Relaxed structures: Nb3Si

Hydrostatic pressure was applied to Nb3Si. The atoms and the lattice relaxed at each pressure.

Nb3Si (Pm-3n), at 2 GPa, relaxed in r2SCAN (VASP):
{"group": "Pm-3n", "cell": {"a": 5.077}, "sites": [["Nb", "6c", 0, 0.5, 0.25], ["Si", "2a", 0, 0, 0]]}

Nb3Si (Pm-3n), at 2 GPa, relaxed in PBEsol (VASP):
{"group": "Pm-3n", "cell": {"a": 5.04}, "sites": [["Nb", "6c", 0, 0.5, 0.25], ["Si", "2a", 0, 0, 0]]}

Nb3Si (Pm-3n), at 2 GPa, relaxed in PBE (Quantum ESPRESSO):
{"group": "Pm-3n", "cell": {"a": 5.092}, "sites": [["Nb", "6c", 0, 0.5, 0.25], ["Si", "2a", 0, 0, 0]]}

Nb3Si (Pm-3n), at 4 GPa, relaxed in r2SCAN (VASP):
{"group": "Pm-3n", "cell": {"a": 5.06}, "sites": [["Nb", "6c", 0, 0.5, 0.25], ["Si", "2a", 0, 0, 0]]}

Nb3Si (Pm-3n), at 4 GPa, relaxed in PBEsol (VASP):
{"group": "Pm-3n", "cell": {"a": 5.024}, "sites": [["Nb", "6c", 0, 0.5, 0.25], ["Si", "2a", 0, 0, 0]]}

Nb3Si (Pm-3n), at 4 GPa, relaxed in PBE (Quantum ESPRESSO):
{"group": "Pm-3n", "cell": {"a": 5.074}, "sites": [["Nb", "6c", 0, 0.5, 0.25], ["Si", "2a", 0, 0, 0]]}

Nb3Si (Pm-3n), at 6 GPa, relaxed in r2SCAN (VASP):
{"group": "Pm-3n", "cell": {"a": 5.044}, "sites": [["Nb", "6c", 0, 0.5, 0.25], ["Si", "2a", 0, 0, 0]]}

Nb3Si (Pm-3n), at 6 GPa, relaxed in PBEsol (VASP):
{"group": "Pm-3n", "cell": {"a": 5.008}, "sites": [["Nb", "6c", 0, 0.5, 0.25], ["Si", "2a", 0, 0, 0]]}

Nb3Si (Pm-3n), at 6 GPa, relaxed in PBE (Quantum ESPRESSO):
{"group": "Pm-3n", "cell": {"a": 5.058}, "sites": [["Nb", "6c", 0, 0.5, 0.25], ["Si", "2a", 0, 0, 0]]}

Nb3Si (Pm-3n), at 8 GPa, relaxed in r2SCAN (VASP):
{"group": "Pm-3n", "cell": {"a": 5.029}, "sites": [["Nb", "6c", 0, 0.5, 0.25], ["Si", "2a", 0, 0, 0]]}

Nb3Si (Pm-3n), at 8 GPa, relaxed in PBEsol (VASP):
{"group": "Pm-3n", "cell": {"a": 4.994}, "sites": [["Nb", "6c", 0, 0.5, 0.25], ["Si", "2a", 0, 0, 0]]}

Nb3Si (Pm-3n), at 8 GPa, relaxed in PBE (Quantum ESPRESSO):
{"group": "Pm-3n", "cell": {"a": 5.041}, "sites": [["Nb", "6c", 0, 0.5, 0.25], ["Si", "2a", 0, 0, 0]]}
